Crystal record: Zn4Hg2Se2TeS3 (C2)

Zn4Hg2Se2TeS3 was modelled from Cd2HgSeTe2 (Imm2; itself made from CdTe by substitution) by replacing 75% of the Te by S in an ordered pattern, then replacing Cd by Zn.

Method
The geometry is from PBEsol (our DFT code, 420 eV cutoff) under symmetry constraints. Single-point runs followed with the hybrid HSE06 (VASP). Values from the machine-learned potential SevenNet-0 follow a separate relaxation.

Computing times, on virtual CPUs of a shared AMD EPYC server
Method | k-points | One run
PBEsol (our DFT code) | 6×6×6 | 3.9 min on 1 CPU
SCAN+rVV10 (VASP) | 6×6×6 | not given
r2SCAN (our DFT code) | 6×6×6 | 2 min on 2 CPUs
HSE06 (VASP) | 3×3×3 | not given
SevenNet-0 | n/a | under 1 s on 1 CPU
One run is the wall time to compute the 12-atom cell from scratch, at fixed geometry with those k-points, plus any analysis of its bands, orbitals and charges, which differs between methods.

Spin-orbit coupling is left out of the properties listed below, though the crystal holds Hg and Te. The formation energy's elemental references include the S8 molecule.

Structure
Monoclinic, C2 (No. 5), with a = 5.710 Å, b = 17.334 Å, c = 5.709 Å, β = 90.5°
Se 2a (0, 0.0068, 0), 2b (0, 0.5107, 1/2)
Zn 4c (0.264, 0.2512, 0.230), 4c (0.233, 0.5876, 0.228)
S 2a (0, 0.3242, 0), 2b (0, 0.8200, 1/2), 2a (0, 0.6704, 0)
Te 2b (0, 0.1691, 1/2)
Hg 4c (0.250, 0.4106, 0.737)

Hg has 2 S at 2.52 to 2.56 and 2 Se at 2.62 to 2.65 Å.

Stability
At 0 K, PBEsol finds no imaginary vibration at the zone centre.

Properties
Property | PBEsol | HSE06 | SevenNet-0
Band gap (eV) | 0.45 | 1.52 | n/a
Formation energy (eV/atom) | −0.491 | n/a | −0.495
Volume per atom (Å³) | 23.54 | n/a | 25.06
Bulk modulus (GPa) | 62 | n/a | 51
Shear modulus (GPa) | 23 | n/a | 16
Debye temperature from elasticity (K) | 227 | n/a | 190

In PBEsol the gap is direct; the valence edge is mainly Se p and S p.